Relaxed structures: CuInS2

In CuInS2, one In atom in 8 was replaced by Gd or Er. All runs used one cell of 32 atoms, in which the atoms and the lattice relaxed.

CuInS2 (I-42d), relaxed in r2SCANh (our DFT code):
{"group": "I-42d", "cell": {"a": 5.515, "c": 11.151}, "sites": [["Cu", "4a", 0, 0, 0], ["In", "4b", 0, 0, 0.5], ["S", "8d", 0.225, 0.75, 0.125]]}

Gd substituting for In in CuInS2 (I-42d), 1 in 8, spin-polarized, relaxed in PBEsol (our DFT code):
{"group": "I-4", "cell": {"a": 7.77, "c": 22.248}, "sites": [["Cu", "4e", 0, 0, 0.2472], ["Cu", "4f", 0, 0.5, 0.5], ["Cu", "8g", 0.2486, 0.2503, 0.3746], ["Gd", "2a", 0, 0, 0], ["In", "2b", 0, 0, 0.5], ["In", "2c", 0, 0.5, 0.25], ["In", "2d", 0, 0.5, 0.75], ["In", "8g", 0.2432, 0.2461, 0.6269], ["S", "8g", 0.0129, 0.2764, 0.9333], ["S", "8g", 0.014, 0.7639, 0.1867], ["S", "8g", 0.0163, 0.2659, 0.4375], ["S", "8g", 0.0203, 0.7697, 0.6898]]}

Gd substituting for In in CuInS2 (I-42d), 1 in 8, spin-polarized, relaxed in r2SCAN (VASP):
{"group": "I-4", "cell": {"a": 7.823, "c": 22.453}, "sites": [["Cu", "4e", 0, 0, 0.247], ["Cu", "4f", 0, 0.5, 0.5002], ["Cu", "8g", 0.2483, 0.2503, 0.3745], ["Gd", "2a", 0, 0, 0], ["In", "2b", 0, 0, 0.5], ["In", "2c", 0, 0.5, 0.25], ["In", "2d", 0, 0.5, 0.75], ["In", "8g", 0.2428, 0.2458, 0.6271], ["S", "8g", 0.0105, 0.2748, 0.9329], ["S", "8g", 0.0116, 0.7613, 0.1867], ["S", "8g", 0.0139, 0.2636, 0.4375], ["S", "8g", 0.018, 0.7676, 0.6899]]}

Gd substituting for In in CuInS2 (I-42d), 1 in 8, spin-polarized, relaxed in HSE06 (our DFT code):
{"group": "I-4", "cell": {"a": 7.865, "c": 22.621}, "sites": [["Cu", "4e", 0, 0, 0.2464], ["Cu", "4f", 0, 0.5, 0.5001], ["Cu", "8g", 0.2482, 0.2491, 0.3742], ["Gd", "2a", 0, 0, 0], ["In", "2b", 0, 0, 0.5], ["In", "2c", 0, 0.5, 0.25], ["In", "2d", 0, 0.5, 0.75], ["In", "8g", 0.2427, 0.2456, 0.6271], ["S", "8g", 0.0072, 0.2721, 0.9327], ["S", "8g", 0.0083, 0.7574, 0.1866], ["S", "8g", 0.0104, 0.2598, 0.4375], ["S", "8g", 0.0141, 0.7646, 0.6902]]}
